Relaxed structures: GaAl4Se7

One point defect at a time was put into GaAl4Se7: Al vacancy (site 1 of 2); Al-on-Se antisite (site 1 of 4). The perfect cell has 24 atoms. Its lattice was held, and the atoms relaxed.

GaAl4Se7 (Pmn21), relaxed in r2SCAN:
{"group": "Pmn2_1", "cell": {"a": 15.625, "b": 6.628, "c": 6.366}, "sites": [["Al", "4b", 0.1239, 0.6688, 0.0517], ["Al", "4b", 0.2476, 0.8262, 0.5789], ["Ga", "2a", 0, 0.1524, 0.9972], ["Se", "2a", 0, 0.8288, 0.2103], ["Se", "4b", 0.1193, 0.6824, 0.6856], ["Se", "4b", 0.1215, 0.3307, 0.1971], ["Se", "4b", 0.248, 0.1751, 0.6936]]}

GaAl4Se7 (Pmn21), relaxed in PBEsol:
{"group": "Pmn2_1", "cell": {"a": 15.421, "b": 6.542, "c": 6.267}, "sites": [["Al", "4b", 0.1234, 0.6665, 0.0533], ["Al", "4b", 0.2473, 0.827, 0.5784], ["Ga", "2a", 0, 0.1428, 0.9894], ["Se", "2a", 0, 0.8279, 0.2246], ["Se", "4b", 0.1149, 0.6845, 0.6803], ["Se", "4b", 0.1201, 0.3258, 0.2045], ["Se", "4b", 0.2433, 0.1831, 0.6873]]}

A neutral Al vacancy (site 1 of 2) in GaAl4Se7 (Pmn21), 24-atom cell, relaxed in r2SCAN:
23
Lattice="0 0 -6.3658 0 -6.6279 0 -15.625 0 0" pbc="T T T"
Se -9.854 -4.331 -4.456
Se -7.856 -1.156 -4.467
Se -5.832 -4.378 -4.411
Se -3.872 -1.191 -4.381
Se -11.788 -1.061 -4.378
Se -1.878 -4.503 -4.324
Se -13.587 -4.143 -4.219
Ga -7.892 -5.471 -3.984
Al -3.787 -5.54 -3.605
Al -11.901 -5.465 -3.428
Al -9.91 -2.111 -3.379
Al -5.871 -2.121 -3.42
Se -15.46 -5.451 -1.174
Se -3.945 -5.519 -1.178
Se -1.919 -2.325 -1.24
Se -11.73 -5.467 -1.097
Se -9.757 -2.21 -1.097
Se -5.929 -2.158 -1.113
Se -13.678 -2.527 -0.954
Ga -15.468 -1.084 -0.9
Al -3.904 -1.197 -0.482
Al -11.767 -1.092 -0.518
Al -1.841 -4.615 -0.295

A neutral Al vacancy (site 1 of 2) in GaAl4Se7 (Pmn21), 24-atom cell, relaxed in PBEsol:
23
Lattice="0 0 -6.267 0 -6.5423 0 -15.4212 0 0" pbc="T T T"
Se -9.772 -4.18 -4.467
Se -7.785 -1.106 -4.471
Se -5.745 -4.307 -4.444
Se -1.76 -4.478 -4.254
Se -3.753 -1.231 -4.308
Se -11.715 -0.918 -4.265
Se -13.442 -3.735 -3.96
Ga -7.82 -5.343 -3.922
Al -3.722 -5.472 -3.586
Al -11.779 -5.222 -3.351
Al -5.811 -2.085 -3.394
Al -9.813 -2 -3.319
Se -1.895 -2.389 -1.329
Se -15.203 -5.491 -1.229
Se -3.942 -5.472 -1.158
Se -5.911 -2.196 -1.083
Se -11.521 -5.377 -1.022
Se -9.597 -2.226 -1.041
Ga -15.248 -1.203 -0.854
Se -13.458 -2.712 -0.813
Al -3.859 -1.249 -0.503
Al -11.615 -1.105 -0.494
Al -1.79 -4.651 -0.325

A neutral Al-on-Se antisite (site 1 of 4) in GaAl4Se7 (Pmn21), 24-atom cell, relaxed in r2SCAN:
24
Lattice="0 0 -6.3658 0 -6.6279 0 -15.625 0 0" pbc="T T T"
Se -13.891 -4.482 -4.309
Se -1.734 -4.482 -4.309
Se -11.845 -1.152 -4.323
Se -3.78 -1.152 -4.323
Se -7.812 -1.122 -4.311
Al 0 -6.213 -4.171
Se -9.797 -4.483 -4.226
Se -5.828 -4.483 -4.226
Al -11.787 -5.481 -3.578
Al -3.838 -5.481 -3.578
Al -9.756 -2.233 -3.461
Al -5.869 -2.233 -3.461
Ga -7.812 -5.948 -2.169
Se -13.872 -2.102 -1.161
Se -1.753 -2.102 -1.161
Se -12.159 -5.398 -1.143
Se -3.466 -5.398 -1.143
Se -9.765 -1.862 -1.125
Se -5.86 -1.862 -1.125
Al -14.27 -4.437 -0.382
Al -1.355 -4.437 -0.382
Al -11.798 -1.068 -0.386
Al -3.827 -1.068 -0.386
Ga 0 -0.856 0

A neutral Al-on-Se antisite (site 1 of 4) in GaAl4Se7 (Pmn21), 24-atom cell, relaxed in PBEsol:
24
Lattice="0 0 -6.267 0 -6.5423 0 -15.4212 0 0" pbc="T T T"
Ga 0 -0.765 -6.26
Se -7.711 -1.075 -4.332
Se -9.6 -4.478 -4.195
Se -5.822 -4.478 -4.195
Se -13.717 -4.375 -4.195
Se -1.704 -4.375 -4.195
Se -11.753 -1.194 -4.234
Se -3.668 -1.194 -4.234
Al 0 -6.154 -3.972
Al -11.615 -5.423 -3.526
Al -3.806 -5.423 -3.526
Al -9.616 -2.22 -3.435
Al -5.805 -2.22 -3.435
Ga -7.711 -5.912 -2.125
Se -13.715 -2.048 -1.219
Se -1.706 -2.048 -1.219
Se -11.914 -5.278 -1.081
Se -3.507 -5.278 -1.081
Se -9.565 -1.832 -1.094
Se -5.856 -1.832 -1.094
Al -14.071 -4.388 -0.375
Al -1.351 -4.388 -0.375
Al -11.637 -1.066 -0.397
Al -3.785 -1.066 -0.397
